Relaxed structures: SiGe

In SiGe, every Ge atom was replaced by C or Sn. Each began in the structure of SiGe, and the atoms and the lattice relaxed within its symmetry.

SiGe (Imm2), relaxed in PBE (VASP):
{"group": "Imm2", "cell": {"a": 3.971, "b": 3.978, "c": 16.806}, "sites": [["Ge", "2a", 0, 0, 0.8304], ["Ge", "2b", 0, 0.5, 0.0846], ["Ge", "2b", 0, 0.5, 0.4183], ["Si", "2a", 0, 0, 0.1683], ["Si", "2a", 0, 0, 0.5012], ["Si", "2b", 0, 0.5, 0.7472]]}

SiGe (Imm2), relaxed in LDA (CP2K):
{"group": "Imm2", "cell": {"a": 3.88, "b": 3.884, "c": 16.403}, "sites": [["Ge", "2a", 0, 0, 0.8313], ["Ge", "2b", 0, 0.5, 0.0841], ["Ge", "2b", 0, 0.5, 0.4179], ["Si", "2a", 0, 0, 0.1678], ["Si", "2a", 0, 0, 0.5008], ["Si", "2b", 0, 0.5, 0.748]]}

SiC (Imm2), relaxed in PBEsol (our DFT code):
{"group": "Imm2", "cell": {"a": 2.881, "b": 3.097, "c": 14.196}, "sites": [["C", "2a", 0, 0, 0.0721], ["C", "2a", 0, 0, 0.414], ["C", "2b", 0, 0.5, 0.8525], ["Si", "2a", 0, 0, 0.7742], ["Si", "2b", 0, 0.5, 0.1454], ["Si", "2b", 0, 0.5, 0.4917]]}

SiSn (Imm2), relaxed in LDA (CP2K):
{"group": "Imm2", "cell": {"a": 4.153, "b": 4.19, "c": 17.747}, "sites": [["Si", "2a", 0, 0, 0.1714], ["Si", "2a", 0, 0, 0.504], ["Si", "2b", 0, 0.5, 0.7412], ["Sn", "2a", 0, 0, 0.824], ["Sn", "2b", 0, 0.5, 0.0879], ["Sn", "2b", 0, 0.5, 0.4217]]}
